Relaxed structures: ZnSnN2

Films of ZnSnN2 with (11-20) faces were cut to different thicknesses. Each has the bulk's composition, and bare surfaces. The in-plane lattice was held at the bulk's, and all atoms relaxed.

ZnSnN2 (P3m1), relaxed in PBEsol (GPAW):
{"group": "P3m1", "cell": {"a": 3.375, "c": 5.452}, "sites": [["N", "1a", 0, 0, 0.8661], ["N", "1c", "2/3", "1/3", 0.3848], ["Sn", "1c", "2/3", "1/3", 0.0148], ["Zn", "1a", 0, 0, 0.4843]]}

The (11-20) surface of ZnSnN2 (P3m1), 3.4 Å film, relaxed in PBEsol (GPAW):
8
Lattice="5.4525 0 0 0 5.8454 0 0 0 14.7028" pbc="T T F"
N 3.391 4.812 6.363
N 0.85 2.921 6.697
Sn 5.323 4.659 6.71
Zn 2.704 3.196 7.132
Zn 2.704 0.273 7.571
Sn 5.323 1.736 7.993
N 0.85 5.844 8.006
N 3.391 1.889 8.34

The (11-20) surface of ZnSnN2 (P3m1), 5.1 Å film, relaxed in PBEsol (GPAW):
12
Lattice="5.4525 0 0 0 5.8454 0 0 0 16.4057" pbc="T T F"
N 0.781 2.909 6.512
Sn 5.341 4.724 6.547
N 3.37 4.876 6.521
Zn 2.679 3.089 6.814
Zn 2.813 0.028 8.203
Sn 0.019 1.944 8.203
N 3.429 1.921 8.203
N 0.75 5.83 8.203
Zn 2.679 3.089 9.592
N 0.781 2.909 9.894
Sn 5.341 4.724 9.859
N 3.37 4.876 9.884

The (11-20) surface of ZnSnN2 (P3m1), 6.8 Å film, relaxed in PBEsol (GPAW):
16
Lattice="5.4525 0 0 0 5.8454 0 0 0 18.1085" pbc="T T F"
N 3.354 4.873 6.492
N 0.803 2.94 6.594
Sn 5.319 4.728 6.559
Zn 2.69 3.114 6.94
Zn 2.802 0.014 8.143
Sn 5.431 1.926 8.167
N 0.737 5.822 8.161
N 3.402 1.913 8.277
N 3.402 4.836 9.832
N 0.737 2.9 9.947
Sn 5.431 4.848 9.942
Zn 2.802 2.937 9.966
Zn 2.69 0.192 11.168
N 0.803 0.017 11.514
Sn 5.319 1.805 11.549
N 3.354 1.95 11.616
